Relaxed structures: Ba3Sc2Bi4

Films of Ba3Sc2Bi4 with (010) faces were cut to different thicknesses. Each has the bulk's composition, and bare surfaces. Indices refer to the conventional cell of the ordered crystal (C2/m). The in-plane lattice was held at the bulk's, and all atoms relaxed.

The (010) surface of Ba3Sc2Bi4 (C2/m), 4.9 Å film, relaxed in PBEsol:
18
Lattice="13.2872 0.0008 0 -2.0595 10.2777 0 0 0 15.4645" pbc="T T F"
Bi 2.673 1.083 5.913
Bi 8.555 9.196 5.913
Sc 9.804 1.538 6.231
Sc 1.424 8.741 6.231
Ba 1.23 4.107 6.594
Ba 9.998 6.172 6.594
Bi 7.354 2.043 7.584
Ba 5.614 5.139 7.632
Bi 3.874 8.236 7.584
Ba 0 0 7.833
Bi 11.547 3.097 7.881
Bi -0.319 7.181 7.881
Ba 4.384 1.033 8.87
Ba 6.844 9.246 8.87
Sc 9.097 3.602 9.234
Sc 2.13 6.676 9.234
Bi 2.941 4.056 9.551
Bi 8.286 6.222 9.551

The (010) surface of Ba3Sc2Bi4 (C2/m), 7.4 Å film, relaxed in PBEsol:
27
Lattice="13.2872 0.0008 0 -2.0595 10.2777 0 0 0 17.9289" pbc="T T F"
Bi 2.189 1.045 6.369
Ba 5.614 5.139 6.416
Bi 9.038 9.234 6.369
Bi 7.655 2.145 6.478
Bi 3.573 8.133 6.478
Sc 10.437 1.614 6.635
Sc 0.791 8.664 6.635
Ba 1.037 4.151 6.793
Ba 10.19 6.128 6.793
Ba 0 0 8.964
Ba 4.786 0.954 8.964
Bi 11.459 3.281 8.964
Sc 8.408 3.355 8.964
Bi 3.615 4.161 8.964
Bi 7.613 6.118 8.964
Sc 2.819 6.924 8.964
Bi -0.231 6.998 8.964
Ba 6.442 9.324 8.964
Ba 1.037 4.151 11.135
Ba 10.19 6.128 11.135
Sc 10.437 1.614 11.294
Sc 0.791 8.664 11.294
Bi 7.655 2.145 11.451
Ba 5.614 5.139 11.513
Bi 3.573 8.133 11.451
Bi 2.189 1.045 11.56
Bi 9.038 9.234 11.56

The (010) surface of Ba3Sc2Bi4 (C2/m), 7.4 Å film, relaxed in r2SCAN:
27
Lattice="13.5814 0.1536 0 -1.9869 10.613 0 0 0 17.9289" pbc="T T F"
Bi 2.299 1.053 6.375
Ba 5.797 5.383 6.399
Bi 9.296 9.714 6.375
Bi 7.835 2.402 6.475
Bi 3.76 8.365 6.475
Sc 10.573 1.724 6.694
Sc 1.021 9.042 6.694
Ba 1.151 4.168 6.822
Ba 10.443 6.599 6.822
Ba 0 0 8.964
Ba 4.927 1.16 8.964
Bi 11.724 3.481 8.964
Sc 8.65 3.616 8.964
Bi 3.753 4.396 8.964
Bi 7.841 6.371 8.964
Sc 2.944 7.151 8.964
Bi -0.129 7.286 8.964
Ba 6.668 9.606 8.964
Ba 1.151 4.168 11.107
Ba 10.443 6.599 11.107
Sc 10.573 1.724 11.235
Sc 1.021 9.042 11.235
Bi 7.835 2.402 11.454
Ba 5.797 5.383 11.53
Bi 3.76 8.365 11.454
Bi 2.299 1.053 11.554
Bi 9.296 9.714 11.554

The (010) surface of Ba3Sc2Bi4 (C2/m), 9.9 Å film, relaxed in PBEsol:
36
Lattice="13.2872 0.0008 0 -2.0595 10.2777 0 0 0 20.3934" pbc="T T F"
Bi 2.325 1.021 6.202
Bi 8.903 9.258 6.202
Sc 10.262 1.619 6.541
Sc 0.965 8.66 6.541
Ba 5.614 5.139 6.624
Bi 7.493 2.116 6.656
Bi 3.735 8.163 6.656
Ba 1.07 4.059 6.958
Ba 10.157 6.22 6.958
Ba 0 0 8.639
Ba 4.732 0.969 8.793
Bi 11.372 3.226 8.832
Bi -0.144 7.053 8.832
Ba 6.496 9.31 8.793
Sc 8.36 3.373 9.09
Sc 2.867 6.905 9.09
Bi 3.552 4.178 9.166
Bi 7.675 6.101 9.166
Bi 2.061 0.962 11.227
Bi 9.166 9.317 11.227
Sc 10.541 1.767 11.303
Sc 0.687 8.512 11.303
Bi 7.529 1.914 11.562
Ba 0.882 4.17 11.601
Ba 10.346 6.108 11.601
Bi 3.698 8.364 11.562
Ba 5.614 5.139 11.755
Ba 4.543 1.08 13.435
Ba 6.684 9.198 13.435
Bi 11.408 3.024 13.737
Bi -0.181 7.254 13.737
Ba 0 0 13.769
Sc 8.639 3.521 13.852
Sc 2.589 6.757 13.852
Bi 3.289 4.118 14.191
Bi 7.938 6.16 14.191

The (010) surface of Ba3Sc2Bi4 (C2/m), 9.9 Å film, relaxed in r2SCAN:
36
Lattice="13.5814 0.1536 0 -1.9869 10.613 0 0 0 20.3934" pbc="T T F"
Bi 2.37 1.028 6.158
Bi 9.224 9.738 6.158
Sc 10.423 1.739 6.527
Sc 1.172 9.028 6.527
Ba 5.797 5.383 6.624
Bi 7.654 2.285 6.698
Bi 3.941 8.481 6.698
Ba 1.106 4.092 7.011
Ba 10.488 6.674 7.011
Ba 0 0 8.614
Ba 4.821 1.149 8.735
Ba 6.773 9.617 8.735
Bi 11.605 3.403 8.77
Bi -0.011 7.364 8.77
Sc 8.597 3.596 9.088
Sc 2.998 7.171 9.088
Bi 3.662 4.425 9.16
Bi 7.933 6.342 9.16
Bi 2.136 0.958 11.233
Bi 9.459 9.808 11.233
Sc 10.782 1.941 11.305
Sc 0.813 8.826 11.305
Bi 7.773 2.134 11.623
Bi 3.821 8.633 11.623
Ba 0.976 4.234 11.658
Ba 10.618 6.533 11.658
Ba 5.797 5.383 11.779
Ba 4.691 1.291 13.382
Ba 6.904 9.476 13.382
Bi 11.725 3.252 13.696
Bi -0.131 7.515 13.696
Ba 0 0 13.769
Sc 8.956 3.798 13.866
Sc 2.639 6.969 13.866
Bi 3.427 4.355 14.235
Bi 8.167 6.412 14.235
